Crystal record: Ca2BiIO6 (R3)

This crystal was derived from Sr2TlIO6 (R3) by replacing Sr by Ca, then replacing Tl by Bi.

How was it computed?
HSE06: hybrid DFT (our DFT code), gave the structure
r2SCAN: meta-GGA DFT (our DFT code), relaxed for itself
SevenNet-0: machine-learned potential, relaxed for itself

Computing times, on virtual CPUs of a shared AMD EPYC server
Method | k-points | One run
HSE06 (our DFT code) | 5×5×5 | 86 s on 2 CPUs
r2SCAN (our DFT code) | 5×5×5 | 50 s on 1 CPU
LAK (VASP) | 5×5×5 | not given
LC-ωPBE (our DFT code) | 3×3×3 | 75 s on 1 CPU
SevenNet-0 | n/a | under 1 s on 1 CPU
One run is the wall time to compute the 10-atom cell from scratch, at fixed geometry with those k-points, plus any analysis of its bands, orbitals and charges, which differs between methods. Semilocal runs correct the energies, forces and stresses of LC-ωPBE (our DFT code) for a coarse k-mesh, and a single run's time leaves them out.

Spin-orbit coupling is left out of the properties listed below, though the crystal holds Bi and I. The formation energy's elemental references include the I2 molecule. A review of the runs doubts the band gap, harmonic-mean electron mass, volume per atom and formation energy from AM05 (SIESTA), as this method may have relaxed the cell to another structure than the given one.

Where are the atoms?
The crystal is trigonal (R3). Its primitive cell in extended XYZ format, in Å:
10
Lattice="2.8839 1.665 5.5355 -2.8839 1.665 5.5355 0 -3.3301 5.5355" pbc="T T T"
O -0.867 -1.381 8.891
O -0.762 1.442 8.891
O 1.63 -0.061 8.891
O 0.82 -1.611 6.266
O -1.805 0.095 6.266
O 0.985 1.516 6.266
Ca 0 0 12.773
Ca 0 0 4.652
I 0 0 8.003
Bi 0 0 16.445

What is known of its stability?
At 0 K, HSE06 finds no imaginary vibration at the zone centre, though local-orbital AM05 in the program SIESTA finds it unstable against strain.

What does the calculation predict?
Property | HSE06 | r2SCAN | SevenNet-0
Band gap (eV) | 2.85 | 2.12 | n/a
Formation energy (eV/atom) | −1.575 | −1.757 | −1.700
Volume per atom (Å³) | 15.95 | 15.82 | 16.23
Bulk modulus (GPa) | n/a | n/a | 59
Harmonic-mean electron mass (m_e) | n/a | 0.667 | n/a

In HSE06 the gap is indirect. LC-ωPBE typically makes a semiconductor's gap 4.5 eV too wide. The hybrid LC-ωPBE in our DFT code disagrees on the band gap, giving 7.89 eV.